Relaxed structures: Ga4AlP5

One point defect at a time was put into Ga4AlP5: Al-on-P antisite (next to 4 Ga); P vacancy (next to 2 Al and 2 Ga). The perfect cell has 30 atoms. Its lattice was held, and the atoms relaxed.

A neutral Al-on-P antisite (next to 4 Ga) in Ga4AlP5 (Imm2), 30-atom cell, relaxed in PBE (VASP):
30
Lattice="-3.8955 0 -5.5012 -7.7911 0 5.5012 -1.9478 9.7312 -2.7506" pbc="T T T"
Al -7.8 9.729 -5.493
P -5.847 1.932 -4.125
P -5.852 5.854 -4.124
P -5.848 9.724 -4.138
Ga -9.625 3.887 -2.769
Ga -5.832 3.893 -2.775
Ga -2.042 3.899 -2.775
Al -1.948 0.033 -2.74
Ga -1.948 7.749 -2.749
Ga -9.733 7.787 -2.737
Ga -5.857 7.788 -2.74
P -7.788 0.002 -1.365
Al -11.692 3.891 -1.373
P -7.746 3.892 -1.364
P -3.936 3.894 -1.361
P -7.794 7.787 -1.354
P -3.899 7.794 -1.381
P -11.693 7.864 -1.387
Ga -11.682 1.84 -0.02
Ga -3.887 1.935 -0.008
Ga -7.783 1.951 0.019
Ga -7.789 5.835 0.017
Ga -11.701 5.947 -0.025
Ga -3.892 5.852 -0.006
Al -7.784 9.728 0.018
P -5.825 1.935 1.384
P -9.745 1.953 1.38
P -9.762 5.83 1.364
P -5.833 5.842 1.385
P -9.743 9.656 1.36

A neutral P vacancy (next to 2 Al and 2 Ga) in Ga4AlP5 (Imm2), 30-atom cell, spin-polarized, relaxed in PBE (VASP):
29
Lattice="-3.8955 0 -5.5012 -7.7911 0 5.5012 -1.9478 9.7312 -2.7506" pbc="T T T"
Ga -3.895 5.824 -5.502
P -5.817 1.916 -4.15
P -5.846 5.851 -4.116
Ga -9.753 3.9 -2.751
Ga -5.829 3.884 -2.766
Ga -1.948 3.907 -2.752
Al -5.851 0 -2.75
Ga -9.754 7.785 -2.746
Ga -5.843 7.811 -2.726
P -7.857 0 -1.384
P -3.842 0 -1.392
P -11.687 3.834 -1.359
P -7.792 3.885 -1.388
P -3.899 3.88 -1.365
P -11.681 7.825 -1.357
P -3.869 7.815 -1.399
P -7.825 7.807 -1.346
Ga -11.663 1.733 -0.099
Ga -7.806 1.947 0.005
Ga -3.896 1.921 0.025
Ga -7.806 5.831 -0.001
Ga -3.882 5.847 -0.015
P -9.733 1.906 1.393
P -5.877 1.924 1.405
P -5.845 5.847 1.362
P -9.74 5.897 1.392
Ga -9.715 7.998 2.651
Al -9.576 0 2.817
Al -5.989 0 2.813
